Relaxed structures: BaMg2P2

Biaxial strain was applied to BaMg2P2 in the (10-10) plane. Positive strain is tensile. Indices refer to the conventional cell of the ordered crystal (P-3m1). The atoms and the rest of the lattice relaxed, so that the only stress is the imposed one.

BaMg2P2 (P-3m1), -1.2% biaxial strain in the (10-10) plane, relaxed in PBE (VASP):
{"group": "C2/m", "cell": {"a": 7.652, "b": 4.335, "c": 7.528, "beta": 90.17}, "sites": [["Ba", "2a", 0, 0, 0], ["Mg", "4i", 0.1655, 0.5, 0.3766], ["P", "4i", 0.1667, 0.5, 0.7241]]}

BaMg2P2 (P-3m1), +1.2% biaxial strain in the (10-10) plane, relaxed in PBE (VASP):
{"group": "C2/m", "cell": {"a": 7.547, "b": 4.44, "c": 7.711, "beta": 90.14}, "sites": [["Ba", "2a", 0, 0, 0], ["Mg", "4i", 0.1678, 0.5, 0.6222], ["P", "4i", 0.1667, 0.5, 0.2779]]}

BaMg2P2 (P-3m1), +2.4% biaxial strain in the (10-10) plane, relaxed in PBE (VASP):
{"group": "C2/m", "cell": {"a": 7.497, "b": 4.493, "c": 7.802, "beta": 90.26}, "sites": [["Ba", "2a", 0, 0, 0], ["Mg", "4i", 0.1688, 0.5, 0.6217], ["P", "4i", 0.1669, 0.5, 0.2789]]}

BaMg2P2 (P-3m1), +2.4% biaxial strain in the (10-10) plane, other dimensions held, relaxed in PBE (VASP):
{"group": "C2/m", "cell": {"a": 7.599, "b": 4.493, "c": 7.802, "beta": 90.0}, "sites": [["Ba", "2a", 0, 0, 0], ["Mg", "4i", 0.1678, 0.5, 0.6218], ["P", "4i", 0.1669, 0.5, 0.279]]}
